Relaxed structures: C7H7ClO4

In C7H7ClO4, every Cl atom was replaced by F, Br or I. Each began in the structure of C7H7ClO4, and the atoms and the lattice relaxed within its symmetry.

C7H7ClO4 (P-1), relaxed in HSE06+D3 (VASP):
{"group": "P-1", "cell": {"a": 3.787, "b": 8.069, "c": 13.023, "alpha": 82.1, "beta": 88.37, "gamma": 83.71}, "sites": [["C", "2i", 0.2628, 0.0484, 0.625], ["C", "2i", 0.297, 0.2169, 0.5903], ["C", "2i", 0.3437, 0.9817, 0.7258], ["C", "2i", 0.3604, 0.6433, 0.1719], ["C", "2i", 0.414, 0.3188, 0.6559], ["C", "2i", 0.4635, 0.0826, 0.7929], ["C", "2i", 0.4998, 0.7474, 0.242], ["Cl", "2i", 0.1924, 0.2969, 0.4641], ["H", "2i", 0.063, 0.6709, 0.9659], ["H", "2i", 0.1717, 0.9686, 0.5733], ["H", "2i", 0.2072, 0.1963, 0.0968], ["H", "2i", 0.2168, 0.4228, 0.1588], ["H", "2i", 0.3136, 0.8512, 0.7537], ["H", "2i", 0.3707, 0.8967, 0.0746], ["H", "2i", 0.4432, 0.4494, 0.629], ["O", "2i", 0.0616, 0.3028, 0.0997], ["O", "2i", 0.2835, 0.7026, 0.0809], ["O", "2i", 0.3202, 0.4893, 0.2105], ["O", "2i", 0.4548, 0.9871, 0.1095]]}

C7H7FO4 (P-1), relaxed in rVV10 (our DFT code):
{"group": "P-1", "cell": {"a": 3.64, "b": 7.821, "c": 12.984, "alpha": 80.46, "beta": 88.53, "gamma": 81.09}, "sites": [["C", "2i", 0.2658, 0.0545, 0.6157], ["C", "2i", 0.3013, 0.2296, 0.5792], ["C", "2i", 0.3336, 0.9863, 0.7205], ["C", "2i", 0.3809, 0.6243, 0.1804], ["C", "2i", 0.4109, 0.3377, 0.6428], ["C", "2i", 0.4403, 0.0929, 0.7877], ["C", "2i", 0.4849, 0.2691, 0.749], ["F", "2i", 0.2236, 0.2956, 0.4756], ["H", "2i", 0.0916, 0.6614, 0.9665], ["H", "2i", 0.1833, 0.9724, 0.5632], ["H", "2i", 0.1946, 0.1874, 0.0952], ["H", "2i", 0.2089, 0.4062, 0.1678], ["H", "2i", 0.3021, 0.8512, 0.7516], ["H", "2i", 0.4143, 0.8838, 0.0757], ["H", "2i", 0.4401, 0.4731, 0.6122], ["O", "2i", 0.0297, 0.2978, 0.102], ["O", "2i", 0.3176, 0.4668, 0.2231], ["O", "2i", 0.3246, 0.6841, 0.0849], ["O", "2i", 0.4954, 0.9789, 0.1097]]}

C7H7FO4 (P-1), relaxed in r2SCAN+D3(BJ) (our DFT code):
{"group": "P-1", "cell": {"a": 3.605, "b": 7.835, "c": 12.956, "alpha": 80.59, "beta": 88.09, "gamma": 82.21}, "sites": [["C", "2i", 0.2699, 0.0503, 0.6179], ["C", "2i", 0.3028, 0.2246, 0.5818], ["C", "2i", 0.341, 0.9825, 0.7216], ["C", "2i", 0.3739, 0.6296, 0.1796], ["C", "2i", 0.4134, 0.3323, 0.6452], ["C", "2i", 0.4484, 0.0887, 0.7886], ["C", "2i", 0.4904, 0.2641, 0.7503], ["F", "2i", 0.2218, 0.2894, 0.4805], ["H", "2i", 0.0791, 0.661, 0.9672], ["H", "2i", 0.187, 0.9685, 0.5655], ["H", "2i", 0.1989, 0.1925, 0.0949], ["H", "2i", 0.2123, 0.411, 0.1665], ["H", "2i", 0.3112, 0.848, 0.7521], ["H", "2i", 0.402, 0.8868, 0.0771], ["H", "2i", 0.4409, 0.4672, 0.6152], ["O", "2i", 0.0398, 0.3016, 0.1005], ["O", "2i", 0.3102, 0.6898, 0.0857], ["O", "2i", 0.319, 0.4721, 0.221], ["O", "2i", 0.4851, 0.9815, 0.1103]]}

C7H7BrO4 (P-1), relaxed in rVV10 (our DFT code):
{"group": "P-1", "cell": {"a": 3.776, "b": 8.267, "c": 12.956, "alpha": 81.71, "beta": 87.11, "gamma": 83.34}, "sites": [["Br", "2i", 0.1788, 0.3036, 0.4491], ["C", "2i", 0.259, 0.0489, 0.6251], ["C", "2i", 0.2923, 0.215, 0.5904], ["C", "2i", 0.3424, 0.9824, 0.727], ["C", "2i", 0.3625, 0.6487, 0.1714], ["C", "2i", 0.4091, 0.3154, 0.6557], ["C", "2i", 0.4632, 0.0811, 0.7941], ["C", "2i", 0.4981, 0.2495, 0.7588], ["H", "2i", 0.0625, 0.6686, 0.9643], ["H", "2i", 0.1685, 0.9704, 0.5736], ["H", "2i", 0.208, 0.201, 0.0987], ["H", "2i", 0.2254, 0.4306, 0.1593], ["H", "2i", 0.3142, 0.8537, 0.7555], ["H", "2i", 0.3656, 0.9025, 0.0718], ["H", "2i", 0.4367, 0.4441, 0.6283], ["O", "2i", 0.0585, 0.306, 0.1027], ["O", "2i", 0.2794, 0.7071, 0.0795], ["O", "2i", 0.3289, 0.4948, 0.2114], ["O", "2i", 0.4515, 0.9904, 0.1073]]}

C7H7BrO4 (P-1), relaxed in r2SCAN+D3(BJ) (our DFT code):
{"group": "P-1", "cell": {"a": 3.768, "b": 8.248, "c": 12.963, "alpha": 81.87, "beta": 87.48, "gamma": 83.14}, "sites": [["Br", "2i", 0.1812, 0.3015, 0.4524], ["C", "2i", 0.2601, 0.0496, 0.6266], ["C", "2i", 0.2959, 0.2146, 0.592], ["C", "2i", 0.3423, 0.9835, 0.7279], ["C", "2i", 0.3594, 0.6503, 0.1707], ["C", "2i", 0.414, 0.3142, 0.6569], ["C", "2i", 0.4643, 0.0814, 0.7948], ["C", "2i", 0.4986, 0.7516, 0.2405], ["H", "2i", 0.0562, 0.6669, 0.9649], ["H", "2i", 0.168, 0.972, 0.5752], ["H", "2i", 0.2146, 0.2054, 0.0975], ["H", "2i", 0.2255, 0.4342, 0.1586], ["H", "2i", 0.3127, 0.8556, 0.7561], ["H", "2i", 0.3661, 0.9011, 0.0729], ["H", "2i", 0.4439, 0.4419, 0.6297], ["O", "2i", 0.0659, 0.3093, 0.1011], ["O", "2i", 0.2768, 0.7083, 0.0799], ["O", "2i", 0.3266, 0.4981, 0.2101], ["O", "2i", 0.4527, 0.9885, 0.1075]]}

C7H7IO4 (P-1), relaxed in rVV10 (our DFT code):
{"group": "P-1", "cell": {"a": 4.004, "b": 8.428, "c": 12.895, "alpha": 82.78, "beta": 87.19, "gamma": 82.42}, "sites": [["C", "2i", 0.237, 0.0552, 0.6317], ["C", "2i", 0.2875, 0.2145, 0.5958], ["C", "2i", 0.3212, 0.989, 0.7327], ["C", "2i", 0.3537, 0.6585, 0.1661], ["C", "2i", 0.4144, 0.3094, 0.6612], ["C", "2i", 0.4603, 0.0812, 0.7984], ["C", "2i", 0.4968, 0.7558, 0.2362], ["H", "2i", 0.0484, 0.6735, 0.9635], ["H", "2i", 0.1327, 0.9809, 0.5814], ["H", "2i", 0.2237, 0.2065, 0.0984], ["H", "2i", 0.2308, 0.4427, 0.1531], ["H", "2i", 0.2822, 0.8652, 0.7612], ["H", "2i", 0.3537, 0.9089, 0.069], ["H", "2i", 0.4524, 0.4334, 0.6341], ["I", "2i", 0.1785, 0.306, 0.4386], ["O", "2i", 0.0777, 0.3095, 0.1017], ["O", "2i", 0.2614, 0.7173, 0.076], ["O", "2i", 0.3312, 0.5068, 0.2042], ["O", "2i", 0.4468, 0.9918, 0.1049]]}

C7H7IO4 (P-1), relaxed in r2SCAN+D3(BJ) (our DFT code):
{"group": "P-1", "cell": {"a": 4.016, "b": 8.405, "c": 12.982, "alpha": 82.64, "beta": 88.26, "gamma": 82.19}, "sites": [["C", "2i", 0.2415, 0.0552, 0.6338], ["C", "2i", 0.2927, 0.2135, 0.5977], ["C", "2i", 0.3246, 0.9899, 0.7343], ["C", "2i", 0.3505, 0.6595, 0.1661], ["C", "2i", 0.4204, 0.3082, 0.6622], ["C", "2i", 0.4633, 0.0818, 0.7996], ["C", "2i", 0.4929, 0.7564, 0.2356], ["H", "2i", 0.041, 0.67, 0.9651], ["H", "2i", 0.1378, 0.9815, 0.5839], ["H", "2i", 0.2285, 0.2117, 0.0972], ["H", "2i", 0.2301, 0.4464, 0.1533], ["H", "2i", 0.2855, 0.8668, 0.7629], ["H", "2i", 0.3547, 0.9068, 0.0697], ["H", "2i", 0.4594, 0.4313, 0.6352], ["I", "2i", 0.1824, 0.3032, 0.4425], ["O", "2i", 0.0857, 0.3142, 0.099], ["O", "2i", 0.26, 0.7176, 0.0768], ["O", "2i", 0.3269, 0.5096, 0.2041], ["O", "2i", 0.4472, 0.9892, 0.1046]]}
